Relaxed structures: Ag3AsO4

In Ag3AsO4, a fraction x of the As atoms was replaced by Sb. Every composition used one cell of 16 atoms with 2 of these sites, and the atoms and the lattice relaxed.

Ag3AsO4 (P-43n), relaxed in revTPSS (VASP):
{"group": "P-43n", "cell": {"a": 6.14}, "sites": [["Ag", "6d", 0, 0.5, 0.25], ["As", "2a", 0, 0, 0], ["O", "8e", 0.163, 0.163, 0.837]]}

Ag6SbAsO8 (P23), relaxed in revTPSS (VASP):
{"group": "P23", "cell": {"a": 6.197}, "sites": [["Ag", "6g", 0, 0.5, 0.2451], ["As", "1a", 0, 0, 0], ["O", "4e", 0.162, 0.162, 0.838], ["O", "4e", 0.3207, 0.3207, 0.3207], ["Sb", "1b", 0.5, 0.5, 0.5]]}

Ag6SbAsO8 (P23), relaxed in LDA (CP2K):
{"group": "P23", "cell": {"a": 6.084}, "sites": [["Ag", "6g", 0, 0.5, 0.2424], ["As", "1a", 0, 0, 0], ["O", "4e", 0.1634, 0.1634, 0.8366], ["O", "4e", 0.3176, 0.3176, 0.3176], ["Sb", "1b", 0.5, 0.5, 0.5]]}

Ag3SbO4 (P-43n), relaxed in revTPSS (VASP):
{"group": "P-43n", "cell": {"a": 6.245}, "sites": [["Ag", "6d", 0, 0.5, 0.25], ["O", "8e", 0.1786, 0.1786, 0.8214], ["Sb", "2a", 0, 0, 0]]}

Ag3SbO4 (P-43n), relaxed in LDA (CP2K):
{"group": "P-43n", "cell": {"a": 6.141}, "sites": [["Ag", "6d", 0, 0.5, 0.25], ["O", "8e", 0.1815, 0.1815, 0.8185], ["Sb", "2a", 0, 0, 0]]}
